CeLaTe6 (Amm2)

The starting structure is that of CeTe3 (Ama2), with 1/2 of the Ce replaced by La in one ordered arrangement.

Method
The geometry is from PBE+D3(BJ) (GPAW, 500 eV cutoff) under symmetry constraints.

Computing times, on virtual CPUs of a shared server
Method | k-points | One run
PBE+D3(BJ) (GPAW) | 8×8×8 | 48 min on 8 CPUs
One run is the wall time to compute the 8-atom cell from scratch, at fixed geometry with those k-points, plus any analysis of its bands, orbitals and charges, which differs between methods.

The density of states is a broadened average over interpolated bands, and can be 20% or more from the value at the Fermi level itself. The orbitals' densities at the program's own Fermi level add up to more than the PBE+D3(BJ) density of states. Two such values in three are over 10% too low, and some by half. The spins were started parallel, and another order may lie lower.

Structure
The crystal is orthorhombic (Amm2). Its primitive cell in extended XYZ format, in Å:
8
Lattice="4.356 0 0 0 4.3668 0 -2.178 0 12.7287" pbc="T T T"
Te 4.011 0 1.717
Te 1.833 2.183 10.933
Te -0.345 0 10.93
Te 1.833 2.183 1.724
Te -0.345 2.183 7.608
Te 1.833 0 5.248
La -0.345 2.183 4.271
Ce 1.833 0 8.484

Properties
Property | PBE+D3(BJ)
Formation energy (eV/atom) | −1.051
Spin moment per atom (μB) | 0.07
Volume per atom (Å³) | 30.27
Density of states at E_F (states/eV per atom) | 0.76

It has no band gap in PBE+D3(BJ), and the states at the Fermi level are mainly Ce f. In VASP, PBE+D3(BJ) gives a density of states at E_F of 0.62 states/eV per atom. With 11×11×11 k-points in place of 8×8×8, PBE+D3(BJ) gives a density of states at E_F of 0.89 states/eV per atom.